Relaxed structures: MgSn3Zn2O6

One point defect at a time was put into MgSn3Zn2O6: Mg-on-Zn antisite (site 1 of 2); Zn vacancy (site 2 of 2); Sn vacancy (site 2 of 3). The perfect cell has 24 atoms. Its lattice was held, and the atoms relaxed.

MgSn3Zn2O6 (Cm), relaxed in r2SCAN+D3(BJ):
{"group": "Cm", "cell": {"a": 13.989, "b": 5.363, "c": 5.207, "beta": 99.04}, "sites": [["Mg", "2a", 0.1464, 0.5, 0.4307], ["O", "4b", 0.0819, 0.2463, 0.1667], ["O", "4b", 0.2504, 0.2465, 0.4945], ["O", "4b", 0.4151, 0.2507, 0.8541], ["Sn", "2a", 0.0307, 0.5, 0.8453], ["Sn", "2a", 0.2085, 0, 0.1919], ["Sn", "2a", 0.4603, 0.5, 0.1612], ["Zn", "2a", 0.2981, 0, 0.7839], ["Zn", "2a", 0.3607, 0.5, 0.5563]]}

MgSn3Zn2O6 (Cm), relaxed in rVV10:
{"group": "Cm", "cell": {"a": 14.249, "b": 5.471, "c": 5.295, "beta": 98.79}, "sites": [["Mg", "2a", 0.1469, 0.5, 0.4262], ["O", "4b", 0.0822, 0.2476, 0.1681], ["O", "4b", 0.2496, 0.2475, 0.4965], ["O", "4b", 0.415, 0.2507, 0.853], ["Sn", "2a", 0.0313, 0.5, 0.8421], ["Sn", "2a", 0.2089, 0, 0.1914], ["Sn", "2a", 0.4602, 0.5, 0.163], ["Zn", "2a", 0.2987, 0, 0.7834], ["Zn", "2a", 0.3604, 0.5, 0.5586]]}

MgSn3Zn2O6 (Cm), relaxed in r2SCAN+D3(BJ)-ATM:
{"group": "Cm", "cell": {"a": 14.003, "b": 5.366, "c": 5.213, "beta": 99.09}, "sites": [["Mg", "2a", 0.1464, 0.5, 0.4306], ["O", "4b", 0.0819, 0.2463, 0.1668], ["O", "4b", 0.2504, 0.2465, 0.4944], ["O", "4b", 0.4152, 0.2507, 0.8541], ["Sn", "2a", 0.0307, 0.5, 0.8455], ["Sn", "2a", 0.2086, 0, 0.1921], ["Sn", "2a", 0.4603, 0.5, 0.161], ["Zn", "2a", 0.2982, 0, 0.7839], ["Zn", "2a", 0.3607, 0.5, 0.5562]]}

A neutral Mg-on-Zn antisite (site 1 of 2) in MgSn3Zn2O6 (Cm), 24-atom cell, relaxed in r2SCAN+D3(BJ):
24
Lattice="1.3289 5.3629 5.035 1.3289 -5.3629 5.035 6.3984 2.6815 -2.8256" pbc="T T T"
Mg 5.282 -0.007 0.862
O 3.878 1.359 1.092
O 3.874 4.003 1.09
O 3.869 -1.354 1.169
Zn 2.385 0.038 1.46
O 6.473 -1.367 1.81
O 6.48 1.356 1.787
O 6.466 4.013 1.783
Sn 4.839 -2.682 2.429
Sn 4.801 2.682 2.401
Sn 7.542 0.011 3.137
Sn 7.481 5.352 3.149
Sn 1.636 0.01 3.992
Zn 4.209 -2.682 4.959
Mg 4.102 2.683 5.206
O 2.616 -4.021 5.281
O 2.619 -1.335 5.276
O 2.593 1.335 5.318
O 2.59 4.025 5.324
Mg 6.603 0.006 5.873
O 5.194 1.354 6.201
Zn 3.711 -0.037 6.491
O 7.789 1.359 6.84
Sn 2.972 -0.01 9.037

A neutral Mg-on-Zn antisite (site 1 of 2) in MgSn3Zn2O6 (Cm), 24-atom cell, relaxed in rVV10:
24
Lattice="1.3617 5.4708 5.1173 1.3617 -5.4708 5.1173 6.5241 2.7354 -2.8632" pbc="T T T"
Mg 5.387 -0.007 0.907
O 3.962 1.38 1.105
O 3.96 4.088 1.101
O 3.952 -1.381 1.169
Zn 2.434 0.037 1.471
O 6.599 -1.389 1.84
O 6.604 1.376 1.823
O 6.593 4.1 1.822
Sn 4.939 -2.736 2.476
Sn 4.893 2.735 2.46
Sn 7.694 0.011 3.217
Sn 7.637 5.46 3.227
Sn 1.668 0.011 4.049
Zn 4.294 -2.737 5.051
Mg 4.185 2.737 5.312
O 2.678 -4.103 5.372
O 2.681 -1.361 5.369
O 2.665 1.367 5.402
O 2.662 4.102 5.408
Mg 6.742 0.006 6.003
O 5.313 1.382 6.282
Zn 3.795 -0.035 6.579
O 7.951 1.38 6.955
Sn 3.043 -0.01 9.174

A neutral Mg-on-Zn antisite (site 1 of 2) in MgSn3Zn2O6 (Cm), 24-atom cell, relaxed in r2SCAN+D3(BJ)-ATM:
24
Lattice="1.3284 5.3659 5.0413 1.3284 -5.3659 5.0413 6.4035 2.683 -2.831" pbc="T T T"
Mg 5.285 -0.007 0.861
O 3.881 1.359 1.093
O 3.876 4.005 1.09
O 3.871 -1.355 1.17
Zn 2.386 0.038 1.461
O 6.477 -1.369 1.811
O 6.484 1.357 1.787
O 6.47 4.015 1.783
Sn 4.842 -2.684 2.431
Sn 4.804 2.683 2.402
Sn 7.547 0.011 3.138
Sn 7.486 5.355 3.149
Sn 1.636 0.01 3.998
Zn 4.21 -2.684 4.965
Mg 4.103 2.684 5.212
O 2.616 -4.023 5.288
O 2.62 -1.336 5.283
O 2.594 1.335 5.325
O 2.59 4.027 5.33
Mg 6.605 0.007 5.88
O 5.196 1.355 6.209
Zn 3.712 -0.037 6.498
O 7.792 1.36 6.847
Sn 2.971 -0.01 9.049

A neutral Zn vacancy (site 2 of 2) in MgSn3Zn2O6 (Cm), 24-atom cell, relaxed in r2SCAN+D3(BJ):
23
Lattice="1.3289 5.3629 5.035 1.3289 -5.3629 5.035 6.3984 2.6815 -2.8256" pbc="T T T"
O 1.266 1.157 0.208
O 4.307 1.862 0.772
Mg 5.284 0.155 0.886
O 3.92 -1.213 1.046
O 6.436 4.034 1.666
O 6.457 -1.338 1.847
O 6.624 1.324 1.953
O 3.876 4.499 2.091
Sn 4.707 -2.591 2.288
Sn 4.928 2.771 2.433
Sn 7.416 5.236 3.139
Sn 7.644 -0.089 3.18
Sn 1.748 -0.111 3.991
Zn 4.109 -3.01 4.832
O 2.41 3.555 4.828
Zn 4.228 2.957 4.966
O 2.864 -1.562 5.314
O 2.28 0.94 5.716
O 5.076 1.473 5.92
Mg 6.513 0.082 5.956
Zn 3.693 -0.012 6.474
O 7.637 1.439 6.864
Sn 2.88 -0.107 9.129

A neutral Zn vacancy (site 2 of 2) in MgSn3Zn2O6 (Cm), 24-atom cell, relaxed in rVV10:
23
Lattice="1.3617 5.4708 5.1173 1.3617 -5.4708 5.1173 6.5241 2.7354 -2.8632" pbc="T T T"
O 1.28 1.143 0.281
O 4.407 1.876 0.774
Mg 5.395 0.154 0.937
O 3.995 -1.211 1.099
O 6.56 4.141 1.665
O 6.579 -1.342 1.894
O 6.747 1.354 1.984
O 3.957 4.613 2.107
Sn 4.811 -2.629 2.357
Sn 5.033 2.849 2.458
Sn 7.59 5.32 3.206
Sn 7.791 -0.079 3.26
Sn 1.776 -0.123 3.999
O 2.472 3.599 4.885
Zn 4.183 -3.118 4.963
Zn 4.321 3.051 5.078
O 2.936 -1.624 5.364
O 2.32 0.918 5.784
O 5.201 1.525 5.994
Mg 6.658 0.124 6.093
Zn 3.773 -0.032 6.53
O 7.802 1.482 7.008
Sn 2.959 -0.108 9.275

A neutral Zn vacancy (site 2 of 2) in MgSn3Zn2O6 (Cm), 24-atom cell, relaxed in r2SCAN+D3(BJ)-ATM:
23
Lattice="1.3284 5.3659 5.0413 1.3284 -5.3659 5.0413 6.4035 2.683 -2.831" pbc="T T T"
O 1.27 1.159 0.199
O 4.309 1.867 0.773
Mg 5.287 0.158 0.886
O 3.928 -1.215 1.043
O 6.436 4.037 1.672
O 6.464 -1.341 1.845
O 6.626 1.323 1.957
O 3.876 4.503 2.09
Sn 4.712 -2.593 2.286
Sn 4.927 2.774 2.436
Sn 7.419 5.238 3.142
Sn 7.651 -0.091 3.179
Sn 1.745 -0.112 4.004
Zn 4.113 -3.006 4.833
O 2.411 3.556 4.839
Zn 4.232 2.958 4.97
O 2.864 -1.562 5.318
O 2.275 0.937 5.731
O 5.077 1.474 5.927
Mg 6.515 0.082 5.963
Zn 3.693 -0.011 6.481
O 7.641 1.44 6.868
Sn 2.88 -0.11 9.144
